Nb2TaMo3W3 (Cm)

This crystal was derived from Ti2TaW6 (C2/m) by replacing Ti by Nb, then replacing 50% of the W by Mo in an ordered pattern.

Our DFT code relaxed the cell in r2SCAN, with our DFT code's soft PAW datasets, plane waves to 500 eV, Gaussian smearing of 0.1 eV. That geometry also served for the hybrid HSE06 (our DFT code) and the hybrid HISS (our DFT code). A copy was also relaxed with the machine-learned potential PET-OMat-S.

Computing times, on virtual CPUs of a shared AMD EPYC server
Method | k-points | One run
r2SCAN (our DFT code) | 8×8×6 | 2.9 min on 1 CPU
r2SCAN (VASP) | 8×8×6 | not given
r2SCAN-L (VASP) | 8×8×6 | not given
r2SCAN+D3(BJ) (our DFT code) | 8×8×6 | 1.9 min on 1 CPU
HSE06 (our DFT code) | 8×8×6 | 2.4 min on 8 CPUs
HISS (our DFT code) | 8×8×6 | 2.5 min on 8 CPUs
PET-OMat-S | n/a | under 1 s on 1 CPU
One run is the wall time to compute the 9-atom cell from scratch, at fixed geometry with those k-points, plus any analysis of its bands, orbitals and charges, which differs between methods.

HSE06 tends to make a metal's bands too wide and its moments too large, so a GGA is often nearer to measurement. HISS tends to make a metal's bands too wide and its moments too large, so a GGA is often nearer to measurement. HISS is a doubly range-separated hybrid on PBE, with exact exchange only at middle range. The density of states is a broadened average over interpolated bands, and can be 20% or more from the value at the Fermi level itself.

The crystal is monoclinic (Cm). Its primitive cell in fractional coordinates:
a, b, c = 6.968, 6.968, 5.311 Å; α, β, γ = 110.03°, 110.03°, 37.88°
Nb 0.1133 0.1133 0.5607
Nb 0.8869 0.8869 0.436
Ta 0.9991 0.9991 0.9987
W 0.2235 0.2235 0.1165
W 0.3341 0.3341 0.6731
W 0.556 0.556 0.7781
Mo 0.7764 0.7764 0.8836
Mo 0.6666 0.6666 0.3295
Mo 0.4441 0.4441 0.2238

Property | Method and value
Formation energy (eV/atom) | r2SCAN gives −0.088, PET-OMat-S gives −0.076
Volume per atom (Å³) | r2SCAN gives 16.40, PET-OMat-S gives 16.64
Bulk modulus (GPa) | PET-OMat-S gives 242
Density of states within 0.4 eV of E_F (states/eV per atom) | r2SCAN gives 0.47, HSE06 gives 0.39, HISS gives 0.39

It has no band gap in r2SCAN. It has none in HSE06 or HISS either.

At 0 K, PET-OMat-S finds no imaginary vibration in a supercell of 72 atoms.